Relaxed structures: Ta4CS5

Films of Ta4CS5 with (100) faces were cut to different thicknesses. Each has the bulk's composition, and bare surfaces. Indices refer to the conventional cell of the ordered crystal (C2/m). The in-plane lattice was held at the bulk's, and all atoms relaxed.

Ta4CS5 (C2/m), relaxed in PBEsol (GPAW):
{"group": "C2/m", "cell": {"a": 15.04, "b": 3.318, "c": 6.843, "beta": 103.31}, "sites": [["C", "2a", 0, 0, 0], ["S", "2c", 0, 0, 0.5], ["S", "4i", 0.1639, 0.5, 0.3444], ["S", "4i", 0.1723, 0.5, 0.8275], ["Ta", "4i", 0.0011, 0.5, 0.7872], ["Ta", "4i", 0.144, 0, 0.0754]]}

The (100) surface of Ta4CS5 (C2/m), 7.3 Å film, relaxed in r2SCAN (VASP):
10
Lattice="3.3706 0 0 0 6.9044 0 0 0 18.0404" pbc="T T F"
S 0 0.022 6.502
S 0 3.469 6.502
Ta 1.685 1.746 6.979
Ta 0 0.271 9.02
C 1.685 1.746 9.02
Ta 0 3.22 9.02
S 1.685 5.198 9.02
Ta 1.685 1.746 11.061
S 0 0.022 11.539
S 0 3.469 11.539

The (100) surface of Ta4CS5 (C2/m), 7.3 Å film, relaxed in PBEsol (GPAW):
10
Lattice="3.3178 0 0 0 6.8431 0 0 0 18.0404" pbc="T T F"
S 0 3.47 6.515
S 0 6.833 6.515
Ta 1.659 1.73 6.98
Ta 0 0.255 9.02
C 1.659 1.73 9.02
Ta 0 3.206 9.02
S 1.659 5.152 9.02
Ta 1.659 1.73 11.06
S 0 3.47 11.526
S 0 6.833 11.526

The (100) surface of Ta4CS5 (C2/m), 14.6 Å film, relaxed in r2SCAN (VASP):
20
Lattice="3.3706 0 0 0 6.9044 0 0 0 25.3548" pbc="T T F"
S 0 0.006 6.421
S 0 3.449 6.491
Ta 1.685 1.714 6.927
S 1.685 5.167 8.938
Ta 0 0.28 8.955
C 1.685 1.731 8.984
Ta 0 3.206 8.976
Ta 1.685 1.7 11.068
S 0 6.855 11.391
S 0 3.474 11.493
S 1.685 1.764 13.861
S 1.685 5.287 13.963
Ta 0 3.537 14.287
S 0 0.07 16.417
Ta 1.685 2.031 16.378
C 0 3.506 16.37
Ta 1.685 4.957 16.4
Ta 0 3.523 18.428
S 1.685 1.788 18.863
S 1.685 5.231 18.933

The (100) surface of Ta4CS5 (C2/m), 14.6 Å film, relaxed in PBEsol (GPAW):
20
Lattice="3.3178 0 0 0 6.8431 0 0 0 25.3548" pbc="T T F"
S 0 6.83 6.482
S 0 3.463 6.551
Ta 1.659 1.712 6.974
Ta 0 0.265 9.005
C 1.659 1.724 9.031
Ta 0 3.201 9.028
S 1.659 5.137 8.978
Ta 1.659 1.692 11.122
S 0 6.766 11.435
S 0 3.489 11.529
S 1.659 1.702 13.825
S 1.659 5.267 13.92
Ta 0 3.498 14.233
Ta 1.659 1.99 16.327
C 0 3.467 16.324
Ta 1.659 4.925 16.35
S 0 0.053 16.377
Ta 0 3.479 18.381
S 1.659 1.728 18.803
S 1.659 5.203 18.873

The (100) surface of Ta4CS5 (C2/m), 21.9 Å film, relaxed in r2SCAN (VASP):
30
Lattice="3.3706 0 0 0 6.9044 0 0 0 32.6692" pbc="T T F"
S 0 0.008 6.361
S 0 3.452 6.429
Ta 1.685 1.716 6.865
Ta 0 0.282 8.894
C 1.685 1.732 8.923
Ta 0 3.207 8.915
S 1.685 5.169 8.88
Ta 1.685 1.703 11.008
S 0 6.855 11.331
S 0 3.476 11.435
S 1.685 1.744 13.792
S 1.685 5.261 13.931
Ta 0 3.511 14.237
S 0 0.039 16.335
Ta 1.685 2.033 16.316
C 0 3.491 16.335
Ta 1.685 4.95 16.353
Ta 0 3.472 18.433
S 1.685 1.722 18.739
S 1.685 5.239 18.877
S 0 3.506 21.234
S 0 0.128 21.339
Ta 1.685 5.28 21.661
C 1.685 5.25 23.746
S 1.685 1.814 23.789
Ta 0 3.776 23.754
Ta 0 6.701 23.775
Ta 1.685 5.266 25.805
S 0 3.531 26.24
S 0 0.07 26.308

The (100) surface of Ta4CS5 (C2/m), 21.9 Å film, relaxed in PBEsol (GPAW):
30
Lattice="3.3178 0 0 0 6.8431 0 0 0 32.6692" pbc="T T F"
S 0 0.009 6.48
S 0 3.482 6.548
Ta 1.659 1.733 6.97
Ta 0 0.284 9.005
C 1.659 1.741 9.028
Ta 0 3.217 9.028
S 1.659 5.156 8.971
Ta 1.659 1.713 11.122
S 0 6.783 11.431
S 0 3.511 11.526
S 1.659 1.691 13.809
S 1.659 5.254 13.937
Ta 0 3.483 14.228
S 0 0.039 16.335
Ta 1.659 2 16.317
C 0 3.46 16.335
Ta 1.659 4.921 16.353
Ta 0 3.438 18.441
S 1.659 1.667 18.732
S 1.659 5.23 18.86
S 0 3.41 21.143
S 0 0.138 21.238
Ta 1.659 5.208 21.547
Ta 0 3.704 23.641
C 1.659 5.18 23.641
S 1.659 1.765 23.698
Ta 0 6.637 23.664
Ta 1.659 5.188 25.699
S 0 3.439 26.121
S 0 0.069 26.189
